Relaxed structures: BaAsP2

In BaAsP2, every Ba atom was replaced by Ca or Sr. Each began in the structure of BaAsP2, and the atoms and the lattice relaxed within its symmetry.

SrAsP2 (P-1), held on the lattice of BaAsP2, relaxed in HSE06 (VASP):
{"group": "P-1", "cell": {"a": 4.847, "b": 7.055, "c": 7.096, "alpha": 67.19, "beta": 71.06, "gamma": 71.21}, "sites": [["As", "2i", 0.2875, 0.3457, 0.8285], ["P", "2i", 0.0117, 0.5956, 0.5897], ["P", "2i", 0.2737, 0.8229, 0.3599], ["Sr", "2i", 0.3196, 0.8301, 0.8085]]}

SrAsP2 (P-1), held on the lattice of BaAsP2, relaxed in PBEsol (VASP):
{"group": "P-1", "cell": {"a": 4.82, "b": 6.955, "c": 6.965, "alpha": 67.64, "beta": 70.91, "gamma": 70.94}, "sites": [["As", "2i", 0.2791, 0.8372, 0.3488], ["P", "2i", 0.0033, 0.5907, 0.6023], ["P", "2i", 0.2718, 0.3534, 0.8283], ["Sr", "2i", 0.3207, 0.8104, 0.833]]}

SrAsP2 (P-1), held on the lattice of BaAsP2, relaxed in r2SCAN (VASP):
{"group": "P-1", "cell": {"a": 4.874, "b": 7.076, "c": 7.11, "alpha": 67.13, "beta": 71.17, "gamma": 71.26}, "sites": [["As", "2i", 0.2871, 0.3451, 0.8301], ["P", "2i", 0.0141, 0.5965, 0.5891], ["P", "2i", 0.2743, 0.8232, 0.3579], ["Sr", "2i", 0.3199, 0.8303, 0.8085]]}
